Relaxed structures: ScZn2BiO6

In ScZn2BiO6, one Zn atom in 8 (site 2 of 2) was replaced by Cu, In or Au. All runs used one cell of 40 atoms, in which the atoms and the lattice relaxed.

ScZn2BiO6 (R3), relaxed in PBEsol:
{"group": "R3", "cell": {"a": 5.316, "c": 14.246}, "sites": [["Bi", "3a", 0, 0, 0.0004], ["O", "9b", 0.03, 0.6697, 0.5689], ["O", "9b", 0.0325, 0.3632, 0.0691], ["Sc", "3a", 0, 0, 0.5035], ["Zn", "3a", 0, 0, 0.286], ["Zn", "3a", 0, 0, 0.7851]]}

ScZn2BiO6 (R3), relaxed in HSE06:
{"group": "R3", "cell": {"a": 5.311, "c": 14.275}, "sites": [["Bi", "3a", 0, 0, 0.0006], ["O", "9b", 0.0062, 0.7002, 0.0965], ["O", "9b", 0.0099, 0.3104, 0.5974], ["Sc", "3a", 0, 0, 0.4976], ["Zn", "3a", 0, 0, 0.216], ["Zn", "3a", 0, 0, 0.7151]]}

Cu substituting for Zn (site 2 of 2) in ScZn2BiO6 (R3), 1 in 8, spin-polarized, relaxed in r2SCAN:
{"group": "R3", "cell": {"a": 10.632, "c": 14.269}, "sites": [["Bi", "3a", 0, 0, 0.0001], ["Bi", "9b", 0, 0.4998, 0.9997], ["Cu", "3a", 0, 0, 0.2952], ["O", "9b", 0.0005, 0.6518, 0.9016], ["O", "9b", 0.0009, 0.8492, 0.4012], ["O", "9b", 0.0021, 0.3492, 0.4024], ["O", "9b", 0.0025, 0.1533, 0.9025], ["O", "9b", 0.0132, 0.8307, 0.7355], ["O", "9b", 0.0143, 0.1808, 0.236], ["O", "9b", 0.1676, 0.4863, 0.2355], ["O", "9b", 0.1684, 0.6827, 0.7347], ["Sc", "3a", 0, 0, 0.5042], ["Sc", "9b", 0.1672, 0.8326, 0.8367], ["Zn", "3a", 0, 0, 0.7853], ["Zn", "9b", 0.0008, 0.5003, 0.7854], ["Zn", "9b", 0.167, 0.8328, 0.6192]]}

Cu substituting for Zn (site 2 of 2) in ScZn2BiO6 (R3), 1 in 8, spin-polarized, relaxed in PBEsol:
{"group": "R3", "cell": {"a": 10.626, "c": 14.236}, "sites": [["Bi", "3a", 0, 0, 0.0002], ["Bi", "9b", 0.1661, 0.3334, 0.3335], ["Cu", "3a", 0, 0, 0.2965], ["O", "9b", 0.0003, 0.6513, 0.9006], ["O", "9b", 0.0006, 0.3493, 0.4028], ["O", "9b", 0.0024, 0.1537, 0.9019], ["O", "9b", 0.0134, 0.1792, 0.2361], ["O", "9b", 0.0147, 0.8316, 0.7356], ["O", "9b", 0.1501, 0.1499, 0.4012], ["O", "9b", 0.1671, 0.4866, 0.2351], ["O", "9b", 0.1672, 0.6833, 0.7343], ["Sc", "3a", 0, 0, 0.5048], ["Sc", "9b", 0.1674, 0.335, 0.8371], ["Zn", "3a", 0, 0, 0.7854], ["Zn", "9b", 0.0008, 0.5007, 0.7856], ["Zn", "9b", 0.1666, 0.8322, 0.6193]]}

In substituting for Zn (site 2 of 2) in ScZn2BiO6 (R3), 1 in 8, spin-polarized, relaxed in r2SCAN:
{"group": "R3", "cell": {"a": 10.727, "c": 14.347}, "sites": [["Bi", "3a", 0, 0, 0.0014], ["Bi", "9b", 0.1699, 0.3408, 0.3353], ["In", "3a", 0, 0, 0.2903], ["O", "9b", 0.0003, 0.8499, 0.4007], ["O", "9b", 0.0009, 0.6519, 0.9012], ["O", "9b", 0.0015, 0.1515, 0.9033], ["O", "9b", 0.0143, 0.1873, 0.2336], ["O", "9b", 0.0168, 0.3339, 0.7358], ["O", "9b", 0.0196, 0.8377, 0.7358], ["O", "9b", 0.1671, 0.4887, 0.2351], ["O", "9b", 0.1686, 0.6814, 0.7361], ["Sc", "3a", 0, 0, 0.5074], ["Sc", "9b", 0.0029, 0.5023, 0.502], ["Zn", "3a", 0, 0, 0.7888], ["Zn", "9b", 0.166, 0.3335, 0.1188], ["Zn", "9b", 0.1672, 0.8317, 0.6182]]}

In substituting for Zn (site 2 of 2) in ScZn2BiO6 (R3), 1 in 8, spin-polarized, relaxed in PBEsol:
{"group": "R3", "cell": {"a": 10.717, "c": 14.313}, "sites": [["Bi", "3a", 0, 0, 0.0018], ["Bi", "9b", 0.1698, 0.3408, 0.3355], ["In", "3a", 0, 0, 0.2899], ["O", "9b", 0, 0.8504, 0.4013], ["O", "9b", 0.001, 0.6521, 0.9009], ["O", "9b", 0.0012, 0.1518, 0.9028], ["O", "9b", 0.014, 0.1875, 0.2331], ["O", "9b", 0.0183, 0.3349, 0.7359], ["O", "9b", 0.0208, 0.8386, 0.7358], ["O", "9b", 0.1669, 0.4891, 0.2347], ["O", "9b", 0.1674, 0.6819, 0.7363], ["Sc", "3a", 0, 0, 0.5076], ["Sc", "9b", 0.0032, 0.5027, 0.5023], ["Zn", "3a", 0, 0, 0.789], ["Zn", "9b", 0.1661, 0.3337, 0.1189], ["Zn", "9b", 0.1671, 0.8315, 0.6185]]}

Au substituting for Zn (site 2 of 2) in ScZn2BiO6 (R3), 1 in 8, spin-polarized, relaxed in r2SCAN:
{"group": "R3", "cell": {"a": 10.725, "c": 14.297}, "sites": [["Au", "3a", 0, 0, 0.2788], ["Bi", "3a", 0, 0, 0.0024], ["Bi", "9b", 0.1674, 0.827, 0.3332], ["O", "9b", 0.0008, 0.6566, 0.9059], ["O", "9b", 0.0026, 0.1522, 0.9045], ["O", "9b", 0.0039, 0.8419, 0.4049], ["O", "9b", 0.0065, 0.3517, 0.4008], ["O", "9b", 0.0152, 0.8343, 0.7378], ["O", "9b", 0.0211, 0.2041, 0.2298], ["O", "9b", 0.1707, 0.6833, 0.7383], ["O", "9b", 0.173, 0.4927, 0.237], ["Sc", "3a", 0, 0, 0.5003], ["Sc", "9b", 0.0033, 0.5039, 0.5029], ["Zn", "3a", 0, 0, 0.7878], ["Zn", "9b", 0.0025, 0.4975, 0.7829], ["Zn", "9b", 0.163, 0.3338, 0.6177]]}

Au substituting for Zn (site 2 of 2) in ScZn2BiO6 (R3), 1 in 8, spin-polarized, relaxed in PBEsol:
{"group": "R3", "cell": {"a": 10.717, "c": 14.268}, "sites": [["Au", "3a", 0, 0, 0.2834], ["Bi", "3a", 0, 0, 0.0026], ["Bi", "9b", 0.1678, 0.8272, 0.3334], ["O", "9b", 0.0001, 0.6564, 0.9049], ["O", "9b", 0.0022, 0.8425, 0.4045], ["O", "9b", 0.0028, 0.1527, 0.9039], ["O", "9b", 0.0049, 0.3521, 0.4009], ["O", "9b", 0.0169, 0.8357, 0.7375], ["O", "9b", 0.0207, 0.2016, 0.2294], ["O", "9b", 0.1694, 0.6839, 0.7379], ["O", "9b", 0.1719, 0.4924, 0.2359], ["Sc", "3a", 0, 0, 0.5014], ["Sc", "9b", 0.003, 0.504, 0.5033], ["Zn", "3a", 0, 0, 0.7884], ["Zn", "9b", 0.0029, 0.4978, 0.7833], ["Zn", "9b", 0.1635, 0.3344, 0.6185]]}
